Relaxed structures: CuSnF6

One point defect at a time was put into CuSnF6: F vacancy (site 3 of 3); Cu vacancy. The perfect cell has 32 atoms. Its lattice was held, and the atoms relaxed.

A neutral F vacancy (site 3 of 3) in CuSnF6 (P-1), 32-atom cell, spin-polarized, relaxed in PBEsol:
31
Lattice="-5.1256 -2.7944 -4.633 -0.2577 6.3897 -4.6453 7.5171 1.7894 -4.6331" pbc="T T T"
F 3.83 5.252 -10.626
F 1.303 3.449 -10.383
Cu -0.295 3.606 -9.265
Cu 4.79 3.579 -9.266
F 3.204 3.717 -8.169
F 0.949 -0.758 -8.116
F -1.723 0.256 -8.102
F -4.802 2.013 -8.11
F -1.936 3.606 -8.141
F 0.604 4.865 -8.063
F 2.86 6.509 -8.057
F 0.446 1.974 -8.025
F 5.719 4.721 -8.016
Sn -5.249 0.433 -6.973
Sn 2.274 5.011 -6.951
Sn -0.12 0.464 -6.926
Sn -2.699 4.882 -6.83
F -3.579 0.641 -5.925
F -0.66 -1.056 -5.831
F 1.564 0.63 -5.849
F 6.995 3.429 -5.798
F 1.725 3.512 -5.833
F -1.08 4.914 -5.801
F 3.927 5.167 -5.83
F 4.115 1.629 -5.726
F -1.126 1.723 -5.727
F 1.377 6.329 -5.711
Cu -5.063 -2.746 -4.629
Cu 2.468 1.824 -4.631
F -2.474 -0.205 -3.604
F 0.833 1.981 -3.555

A neutral Cu vacancy in CuSnF6 (P-1), 32-atom cell, spin-polarized, relaxed in PBEsol:
{"group": "P-1", "cell": {"a": 7.453, "b": 7.904, "c": 9.01, "alpha": 115.82, "beta": 109.18, "gamma": 94.86}, "sites": [["Cu", "1e", 0.5, 0.5, 0], ["Cu", "2i", 0.2483, 0.7507, 0.4984], ["F", "2i", 0.0306, 0.3309, 0.5785], ["F", "2i", 0.0383, 0.6854, 0.9265], ["F", "2i", 0.0521, 0.0598, 0.2535], ["F", "2i", 0.1999, 0.6939, 0.2595], ["F", "2i", 0.2328, 0.4054, 0.9486], ["F", "2i", 0.2376, 0.0295, 0.5601], ["F", "2i", 0.2712, 0.4764, 0.4569], ["F", "2i", 0.2939, 0.8219, 0.7391], ["F", "2i", 0.2997, 0.0764, 0.0775], ["F", "2i", 0.4307, 0.42, 0.746], ["F", "2i", 0.4685, 0.7593, 0.0409], ["F", "2i", 0.4755, 0.1755, 0.4374], ["Sn", "1c", 0, 0.5, 0], ["Sn", "1d", 0.5, 0, 0], ["Sn", "2i", 0.2394, 0.24, 0.4886]]}
